Relaxed structures: WIrO4

The amount of Nb in WIrO4 was varied, by putting it in place of one W atom in cells of 48 and 24 atoms. In each cell the atoms and the lattice relaxed.

Nb substituting for W in WIrO4 (P-421m), 12.5% Nb, relaxed in PBEsol (VASP):
{"group": "Fmm2", "cell": {"a": 13.01, "b": 13.052, "c": 12.522}, "sites": [["Ir", "4a", 0, 0, 0.0573], ["Ir", "4a", 0, 0, 0.566], ["Ir", "8b", 0.25, 0.25, 0.0626], ["Ir", "8c", 0, 0.2428, 0.4379], ["Ir", "8d", 0.249, 0, 0.4369], ["Nb", "4a", 0, 0, 0.8298], ["O", "8c", 0, 0.0912, 0.4343], ["O", "8c", 0, 0.0981, 0.1864], ["O", "8c", 0, 0.099, 0.6956], ["O", "8c", 0, 0.1065, 0.9332], ["O", "8d", 0.1513, 0, 0.3071], ["O", "8d", 0.1538, 0, 0.5674], ["O", "8d", 0.1539, 0, 0.8071], ["O", "8d", 0.1546, 0, 0.0651], ["O", "16e", 0.0959, 0.2462, 0.5669], ["O", "16e", 0.0983, 0.2459, 0.3082], ["O", "16e", 0.2494, 0.1543, 0.933], ["O", "16e", 0.2499, 0.1515, 0.192], ["W", "4a", 0, 0, 0.3134], ["W", "8b", 0.25, 0.25, 0.3163], ["W", "8c", 0, 0.2477, 0.6835], ["W", "8d", 0.25, 0, 0.1831]]}

Nb substituting for W in WIrO4 (P-421m), 25% Nb, relaxed in PBEsol (VASP):
24
Lattice="-4.6185 4.6185 0 -4.643 -4.643 0 4.6307 0.0123 6.2201" pbc="T T T"
O -5.556 1.371 0.712
O -3.693 3.235 0.712
O -3.729 -1.419 0.752
W -6.946 -0.018 0.835
W -2.315 -0.006 0.826
O -0.902 1.407 0.752
O -3.215 -3.749 2.291
O -6.059 -0.906 2.291
O -1.419 -0.903 2.268
O -3.212 0.891 2.268
Ir -4.625 2.303 2.312
Ir -4.637 -2.328 2.372
O -0.895 -3.205 3.938
O -3.693 -1.384 3.949
O 0.883 -1.426 3.938
Ir -2.315 -0.006 3.871
Ir 2.315 0.006 3.895
O -0.938 1.372 3.949
Nb 0.006 2.315 5.313
W -0.006 -2.315 5.4
O -1.407 -0.914 5.482
O 3.205 -0.884 5.517
O -3.223 0.902 5.482
O 1.425 0.896 5.517
